Crystal record: KIBr2 (R-3m)

The starting structure is a calculated one from the Open Quantum Materials Database.

Method
Our DFT code relaxed the cell in r2SCAN, with our DFT code's soft PAW datasets, plane waves to 500 eV, Gaussian smearing of 0.02 eV. That geometry also served for the hybrid HSE06 (VASP). A copy was also relaxed with PBEsol (our DFT code).

Computing times, on virtual CPUs of a shared AMD EPYC server
Method | k-points | One run
r2SCAN (our DFT code) | 6×6×6 | 26 s on 1 CPU
PBEsol (our DFT code) | 6×6×6 | 18 s on 1 CPU
rSCAN (Quantum ESPRESSO) | 6×6×6 | not given
TASK (VASP) | 6×6×6 | not given
DD-RSH-CAM (VASP) | 3×3×3 | not given
HSE06 (VASP) | 3×3×3 | not given
One run is the wall time to compute the 4-atom cell from scratch, at fixed geometry with those k-points, plus any analysis of its bands, orbitals and charges, which differs between methods. One run of DD-RSH-CAM (VASP) leaves out the run for its permittivity.

Spin-orbit coupling is left out of the properties listed below, though the crystal holds I. The formation energy's elemental references include the Br2 molecule and the I2 molecule.

Structure
{"space_group": "R-3m (No. 166, hexagonal axes)", "abc_angstrom": [5.231, 5.231, 24.654], "angles": [90, 90, 120], "sites": [["K", "3a", 0, 0, 0], ["Br", "6c", 0, 0, 0.3894], ["I", "3b", 0, 0, 0.5]]}

Stability
At 0 K, r2SCAN finds no imaginary vibration at the zone centre, though PBEsol finds almost no stiffness against one strain.

Properties
Band gap (eV): r2SCAN gives 2.06, HSE06 gives 2.84, PBEsol gives 1.81
Formation energy (eV/atom): r2SCAN gives −1.172, PBEsol gives −1.091
Volume per atom (Å³): r2SCAN gives 48.69, PBEsol gives 48.06
Mean static permittivity: r2SCAN gives 5.8, PBEsol gives 5.9
Harmonic-mean electron mass (m_e): r2SCAN gives 0.720, PBEsol gives 0.693

In r2SCAN the gap is indirect; the valence edge is mainly I p and Br p; the conduction edge is mainly I p and Br p. TASK in the program VASP disagrees on the harmonic-mean electron mass, giving 1.147 m_e. The hybrid DD-RSH-CAM in the program VASP disagrees on the band gap, giving 4.52 eV. The cohesive energies that follow leave out zero-point motion and spin-orbit coupling. Auxiliary-field quantum Monte Carlo (AFQMC, in our DFT code with VASP) gives a cohesive energy of 2.23 ± 0.05 eV/atom at the r2SCAN geometry, while PBEsol gives 2.34, r2SCAN gives 2.21, Hartree-Fock gives 1.32 and the RPA on Hartree-Fock's orbitals gives 2.03.